Monoclinic In3SbSeTe5 from first principles

This crystal was derived from Bi3SbSeTe5 (Cm; itself made from Bi2Te3 by substitution) by replacing Bi by In.

Method
PBEsol: plane-wave DFT (VASP), gave the structure
PET-OMAD-S: machine-learned potential, relaxed for itself

Computing times, on virtual CPUs of a shared server
Method | k-points | One run
PBEsol (VASP) | 6×3×6 | 3.2 min on 2 CPUs
SCAN (VASP) | 6×3×6 | 19 min on 4 CPUs
PET-OMAD-S | n/a | under 1 s on 1 CPU
One run is the wall time to compute the 10-atom cell from scratch, at fixed geometry with those k-points, plus any analysis of its bands, orbitals and charges, which differs between methods.

Properties
Property | PBEsol | PET-OMAD-S
Formation energy (eV/atom) | −0.232 | −0.245
Volume per atom (Å³) | 29.59 | 29.26
Bulk modulus (GPa) | n/a | 35

It has no band gap in PBEsol. Local-orbital PBE in the program CP2K disagrees on the volume per atom, giving 33.91 Å³.

Stability
At 0 K, PET-OMAD-S finds no imaginary vibration in a supercell of 80 atoms.

Structure
The crystal is monoclinic (Cm). Its primitive cell in extended XYZ format, in Å:
10
Lattice="0 4.2537 0 -0.7895 0 7.2199 9.6308 -2.1268 0.0295" pbc="T T T"
Se 3.084 0 2.766
Sb 1.764 2.127 1.469
Te 9.625 2.127 0.061
Te 6.067 0 0.856
Te 2.849 2.127 6.415
Te -0.408 2.127 3.779
Te 5.664 2.127 4.381
In 7.504 2.127 2.161
In 6.986 0 5.802
In 1.467 0 4.947

Sb has 2 Se at 2.82 and 4 Te at 2.95 to 3.17 Å.